MgGe2SnTe5 (P3m1)

MgGe2SnTe5 was derived from ZnGe2SnTe5 (P3m1; itself made from Ge2Sb2Te5 by substitution) by replacing Zn by Mg.

Method
Structure relaxed by rev-vdW-DF2 in the program VASP.

Computing times, on virtual CPUs of a shared server
Method | k-points | One run
rev-vdW-DF2 (VASP) | 9×9×2 | 4.2 min on 6 CPUs
One run is the wall time to compute the 9-atom cell from scratch, at fixed geometry with those k-points, plus any analysis of its bands, orbitals and charges, which differs between methods.

A machine-learned potential finds that this structure, once disturbed, distorts and gains at least 23 meV per atom. The density of states is a broadened average over interpolated bands, and can be 20% or more from the value at the Fermi level itself.

Structure
The crystal is trigonal (P3m1). Its primitive cell in POSCAR format:
MgGe2SnTe5
1.0
4.2577 0 0
-2.1288 3.6872 0
0 0 16.3265
Mg Ge Sn Te
1 2 1 5
Direct
0 0 0.3265
0.3333 0.6667 0.8975
0.6667 0.3333 0.109
0 0 0.6689
0 0 0.006
0.6667 0.3333 0.7994
0.3333 0.6667 0.2128
0.3333 0.6667 0.5668
0.6667 0.3333 0.4131

Properties
Property | rev-vdW-DF2
Formation energy (eV/atom) | −0.238
Volume per atom (Å³) | 28.48
Density of states at E_F (states/eV per atom) | 0.63

It has no band gap in rev-vdW-DF2, and the states at the Fermi level are mainly Te p.